Relaxed structures: RuCo2Ni2Si10

Biaxial strain was applied to RuCo2Ni2Si10 in the (001) plane. Positive strain is tensile. The atoms and the rest of the lattice relaxed, so that the only stress is the imposed one.

RuCo2Ni2Si10 (I4mm), -0.75% biaxial strain in the (001) plane, relaxed in PBEsol (VASP):
{"group": "I4mm", "cell": {"a": 3.756, "c": 27.705}, "sites": [["Co", "2a", 0, 0, 0.2022], ["Co", "2a", 0, 0, 0.605], ["Ni", "2a", 0, 0, 0.3943], ["Ni", "2a", 0, 0, 0.7987], ["Ru", "2a", 0, 0, 0.9991], ["Si", "4b", 0, 0.5, 0.0572], ["Si", "4b", 0, 0.5, 0.1528], ["Si", "4b", 0, 0.5, 0.2483], ["Si", "4b", 0, 0.5, 0.3468], ["Si", "4b", 0, 0.5, 0.4453]]}

RuCo2Ni2Si10 (I4mm), -1.5% biaxial strain in the (001) plane, relaxed in PBEsol (VASP):
{"group": "I4mm", "cell": {"a": 3.727, "c": 27.98}, "sites": [["Co", "2a", 0, 0, 0.2021], ["Co", "2a", 0, 0, 0.605], ["Ni", "2a", 0, 0, 0.3944], ["Ni", "2a", 0, 0, 0.7987], ["Ru", "2a", 0, 0, 0.9992], ["Si", "4b", 0, 0.5, 0.0574], ["Si", "4b", 0, 0.5, 0.1529], ["Si", "4b", 0, 0.5, 0.2482], ["Si", "4b", 0, 0.5, 0.3467], ["Si", "4b", 0, 0.5, 0.4452]]}

RuCo2Ni2Si10 (I4mm), -2.25% biaxial strain in the (001) plane, relaxed in PBEsol (VASP):
{"group": "I4mm", "cell": {"a": 3.699, "c": 28.256}, "sites": [["Co", "2a", 0, 0, 0.2019], ["Co", "2a", 0, 0, 0.605], ["Ni", "2a", 0, 0, 0.3945], ["Ni", "2a", 0, 0, 0.7986], ["Ru", "2a", 0, 0, 0.9992], ["Si", "4b", 0, 0.5, 0.0575], ["Si", "4b", 0, 0.5, 0.1529], ["Si", "4b", 0, 0.5, 0.2481], ["Si", "4b", 0, 0.5, 0.3467], ["Si", "4b", 0, 0.5, 0.4451]]}

RuCo2Ni2Si10 (I4mm), -2.25% biaxial strain in the (001) plane, other dimensions held, relaxed in PBEsol (VASP):
{"group": "I4mm", "cell": {"a": 3.699, "c": 27.435}, "sites": [["Co", "2a", 0, 0, 0.2022], ["Co", "2a", 0, 0, 0.6049], ["Ni", "2a", 0, 0, 0.3944], ["Ni", "2a", 0, 0, 0.7987], ["Ru", "2a", 0, 0, 0.9991], ["Si", "4b", 0, 0.5, 0.0573], ["Si", "4b", 0, 0.5, 0.1529], ["Si", "4b", 0, 0.5, 0.2484], ["Si", "4b", 0, 0.5, 0.3467], ["Si", "4b", 0, 0.5, 0.4451]]}
